Monoclinic Nb3TiSe8 from first principles

Nb3TiSe8 was built from Nb3TiO8 (C2/m; itself made from NbO2 by substitution) by replacing O by Se.

How was it computed?
PBE: plane-wave DFT (VASP), gave the structure
SevenNet-l3i5: machine-learned potential, relaxed for itself

Computing times, on virtual CPUs of a shared server
Method | k-points | One run
PBE (VASP) | 6×6×6 | 2.7 min on 12 CPUs
rSCAN (VASP) | 6×6×6 | 5.1 min on 12 CPUs
SevenNet-l3i5 | n/a | under 1 s on 1 CPU
One run is the wall time to compute the 12-atom cell from scratch, at fixed geometry with those k-points, plus any analysis of its bands, orbitals and charges, which differs between methods.

The density of states is a broadened average over interpolated bands, and can be 20% or more from the value at the Fermi level itself.

What does the calculation predict?
Formation energy (eV/atom): PBE gives −0.741, SevenNet-l3i5 gives −0.726
Volume per atom (Å³): PBE gives 22.45, SevenNet-l3i5 gives 22.45
Bulk modulus (GPa): SevenNet-l3i5 gives 65
Density of states within 0.4 eV of E_F (states/eV per atom): PBE gives 0.64

It has no band gap in PBE.

What is known of its stability?
At 0 K, SevenNet-l3i5 finds it unstable, with imaginary vibration at the zone centre (down to 32i cm⁻¹).

Where are the atoms?
The crystal is monoclinic, C2/m (No. 12), with a = 11.723 Å, b = 6.977 Å, c = 6.586 Å, β = 90.4°. Its sites are Se 4i (0.3813, 0, 0.337), 8j (0.1308, 0.253, 0.160), 4i (0.1161, 0, 0.659); Ti 2b (0, 1/2, 0); Nb 4f (1/4, 1/4, 1/2), 2a (0, 0, 0).